Relaxed structures: Cu2InAlS4

In Cu2InAlS4, one Cu atom in 8 (site 1 of 2) was replaced by Co, Zn or Pb. All runs used one cell of 32 atoms, in which the atoms and the lattice relaxed.

Cu2InAlS4 (I-4), relaxed in PBE (GPAW):
{"group": "I-4", "cell": {"a": 5.461, "c": 10.899}, "sites": [["Al", "2b", 0, 0, 0.5], ["Cu", "2a", 0, 0, 0], ["Cu", "2d", 0, 0.5, 0.75], ["In", "2c", 0, 0.5, 0.25], ["S", "8g", 0.232, 0.2598, 0.6174]]}

Co substituting for Cu (site 1 of 2) in Cu2InAlS4 (I-4), 1 in 8, spin-polarized, relaxed in PBE (GPAW):
{"group": "I-4", "cell": {"a": 7.733, "c": 21.722}, "sites": [["Al", "8g", 0.2485, 0.2498, 0.3752], ["Co", "2b", 0, 0, 0.5], ["Cu", "2a", 0, 0, 0], ["Cu", "2c", 0, 0.5, 0.25], ["Cu", "2d", 0, 0.5, 0.75], ["Cu", "8g", 0.2483, 0.2488, 0.6242], ["In", "4e", 0, 0, 0.2488], ["In", "4f", 0, 0.5, 0.5004], ["S", "8g", 0.0036, 0.2632, 0.316], ["S", "8g", 0.0038, 0.2658, 0.8173], ["S", "8g", 0.0041, 0.77, 0.5647], ["S", "8g", 0.0043, 0.7638, 0.0663]]}

Zn substituting for Cu (site 1 of 2) in Cu2InAlS4 (I-4), 1 in 8, relaxed in PBE (GPAW):
{"group": "I-4", "cell": {"a": 7.769, "c": 21.939}, "sites": [["Al", "8g", 0.2467, 0.7497, 0.1267], ["Cu", "2a", 0, 0, 0], ["Cu", "2c", 0, 0.5, 0.25], ["Cu", "2d", 0, 0.5, 0.75], ["Cu", "8g", 0.2469, 0.2505, 0.1257], ["In", "4e", 0, 0, 0.2494], ["In", "4f", 0, 0.5, 0.003], ["S", "8g", 0.0038, 0.2652, 0.3161], ["S", "8g", 0.0039, 0.2669, 0.8166], ["S", "8g", 0.0044, 0.7624, 0.5676], ["S", "8g", 0.0049, 0.7686, 0.0673], ["Zn", "2b", 0, 0, 0.5]]}

Pb substituting for Cu (site 1 of 2) in Cu2InAlS4 (I-4), 1 in 8, relaxed in PBE (GPAW):
{"group": "I-4", "cell": {"a": 7.831, "c": 22.36}, "sites": [["Al", "8g", 0.2381, 0.2391, 0.8695], ["Cu", "2a", 0, 0, 0], ["Cu", "2c", 0, 0.5, 0.25], ["Cu", "2d", 0, 0.5, 0.75], ["Cu", "8g", 0.2354, 0.2464, 0.129], ["In", "4e", 0, 0, 0.2569], ["In", "4f", 0, 0.5, 0.003], ["Pb", "2b", 0, 0, 0.5], ["S", "8g", 0.0001, 0.2557, 0.8101], ["S", "8g", 0.0044, 0.7286, 0.581], ["S", "8g", 0.0062, 0.7737, 0.0678], ["S", "8g", 0.0078, 0.2702, 0.3172]]}
